Relaxed structures: Na3Mn2BiO6

Hydrostatic pressure was applied to Na3Mn2BiO6. The atoms and the lattice relaxed at each pressure.

Na3Mn2BiO6 (C2/m), spin-polarized, relaxed in HSE06 (VASP):
{"group": "C2/m", "cell": {"a": 5.816, "b": 9.303, "c": 5.88, "beta": 111.62}, "sites": [["Bi", "2d", 0, 0.5, 0.5], ["Mn", "4h", 0, 0.1645, 0.5], ["Na", "2a", 0, 0, 0], ["Na", "4g", 0, 0.3288, 0], ["O", "4i", 0.192, 0, 0.6955], ["O", "8j", 0.2168, 0.3061, 0.7122]]}

Na3Mn2BiO6 (C2/m), spin-polarized, relaxed in PBEsol (VASP):
{"group": "C2/m", "cell": {"a": 5.807, "b": 9.282, "c": 5.845, "beta": 111.77}, "sites": [["Bi", "2d", 0, 0.5, 0.5], ["Mn", "4h", 0, 0.164, 0.5], ["Na", "2a", 0, 0, 0], ["Na", "4g", 0, 0.3302, 0], ["O", "4i", 0.192, 0, 0.6959], ["O", "8j", 0.2142, 0.3044, 0.7134]]}

Na3Mn2BiO6 (started in C2/m), spin-polarized, relaxed in r2SCAN (VASP):
{"group": "C2", "cell": {"a": 5.798, "b": 9.325, "c": 5.83, "beta": 111.77}, "sites": [["Bi", "2b", 0, 0.5, 0.5], ["Mn", "2b", 0, 0.1645, 0.5], ["Mn", "2b", 0, 0.8355, 0.5], ["Na", "2a", 0, 0.3308, 0], ["Na", "2a", 0, 0.6692, 0], ["Na", "2a", 0, 0.9999, 0], ["O", "4c", 0.193, 0, 0.6996], ["O", "4c", 0.2191, 0.6942, 0.7147], ["O", "4c", 0.2191, 0.3058, 0.7147]]}

Na3Mn2BiO6 (C2/m), at 5 GPa, spin-polarized, relaxed in HSE06 (VASP):
{"group": "C2/m", "cell": {"a": 5.698, "b": 9.227, "c": 5.74, "beta": 111.46}, "sites": [["Bi", "2d", 0, 0.5, 0.5], ["Mn", "4h", 0, 0.1648, 0.5], ["Na", "2a", 0, 0, 0], ["Na", "4g", 0, 0.3319, 0], ["O", "4i", 0.1936, 0, 0.7016], ["O", "8j", 0.2225, 0.3069, 0.7151]]}

Na3Mn2BiO6 (C2/m), at 5 GPa, spin-polarized, relaxed in PBEsol (VASP):
{"group": "C2/m", "cell": {"a": 5.683, "b": 9.204, "c": 5.705, "beta": 111.63}, "sites": [["Bi", "2d", 0, 0.5, 0.5], ["Mn", "4h", 0, 0.1643, 0.5], ["Na", "2a", 0, 0, 0], ["Na", "4g", 0, 0.3332, 0], ["O", "4i", 0.1937, 0, 0.7025], ["O", "8j", 0.2204, 0.3053, 0.7162]]}

Na3Mn2BiO6 (C2/m), at 5 GPa, spin-polarized, relaxed in r2SCAN (VASP):
{"group": "C2/m", "cell": {"a": 5.687, "b": 9.247, "c": 5.696, "beta": 111.76}, "sites": [["Bi", "2d", 0, 0.5, 0.5], ["Mn", "4h", 0, 0.1648, 0.5], ["Na", "2a", 0, 0, 0], ["Na", "4g", 0, 0.3348, 0], ["O", "4i", 0.195, 0, 0.7056], ["O", "8j", 0.2248, 0.3065, 0.718]]}

Na3Mn2BiO6 (C2/m), at 10 GPa, spin-polarized, relaxed in HSE06 (VASP):
{"group": "C2/m", "cell": {"a": 5.612, "b": 9.159, "c": 5.631, "beta": 111.45}, "sites": [["Bi", "2d", 0, 0.5, 0.5], ["Mn", "4h", 0, 0.1651, 0.5], ["Na", "2a", 0, 0, 0], ["Na", "4g", 0, 0.3343, 0], ["O", "4i", 0.195, 0, 0.7062], ["O", "8j", 0.2265, 0.3074, 0.7179]]}

Na3Mn2BiO6 (C2/m), at 10 GPa, spin-polarized, relaxed in PBEsol (VASP):
{"group": "C2/m", "cell": {"a": 5.594, "b": 9.137, "c": 5.595, "beta": 111.63}, "sites": [["Bi", "2d", 0, 0.5, 0.5], ["Mn", "4h", 0, 0.1645, 0.5], ["Na", "2a", 0, 0, 0], ["Na", "4g", 0, 0.3355, 0], ["O", "4i", 0.1953, 0, 0.7073], ["O", "8j", 0.2248, 0.306, 0.7189]]}

Na3Mn2BiO6 (C2/m), at 10 GPa, spin-polarized, relaxed in r2SCAN (VASP):
{"group": "C2/m", "cell": {"a": 5.609, "b": 9.18, "c": 5.588, "beta": 111.68}, "sites": [["Bi", "2d", 0, 0.5, 0.5], ["Mn", "4h", 0, 0.165, 0.5], ["Na", "2a", 0, 0, 0], ["Na", "4g", 0, 0.3358, 0], ["O", "4i", 0.1963, 0, 0.7097], ["O", "8j", 0.2282, 0.3071, 0.7206]]}

Na3Mn2BiO6 (C2/m), at 15 GPa, spin-polarized, relaxed in HSE06 (VASP):
{"group": "C2/m", "cell": {"a": 5.545, "b": 9.099, "c": 5.542, "beta": 111.49}, "sites": [["Bi", "2d", 0, 0.5, 0.5], ["Mn", "4h", 0, 0.1652, 0.5], ["Na", "2a", 0, 0, 0], ["Na", "4g", 0, 0.3363, 0], ["O", "4i", 0.1963, 0, 0.7097], ["O", "8j", 0.2296, 0.3077, 0.7205]]}

Na3Mn2BiO6 (C2/m), at 15 GPa, spin-polarized, relaxed in PBEsol (VASP):
{"group": "C2/m", "cell": {"a": 5.525, "b": 9.078, "c": 5.504, "beta": 111.67}, "sites": [["Bi", "2d", 0, 0.5, 0.5], ["Mn", "4h", 0, 0.1647, 0.5], ["Na", "2a", 0, 0, 0], ["Na", "4g", 0, 0.3374, 0], ["O", "4i", 0.1966, 0, 0.7109], ["O", "8j", 0.2282, 0.3065, 0.7215]]}

Na3Mn2BiO6 (C2/m), at 15 GPa, spin-polarized, relaxed in r2SCAN (VASP):
{"group": "C2/m", "cell": {"a": 5.547, "b": 9.118, "c": 5.501, "beta": 111.74}, "sites": [["Bi", "2d", 0, 0.5, 0.5], ["Mn", "4h", 0, 0.1651, 0.5], ["Na", "2a", 0, 0, 0], ["Na", "4g", 0, 0.3377, 0], ["O", "4i", 0.1975, 0, 0.713], ["O", "8j", 0.2312, 0.3075, 0.7232]]}
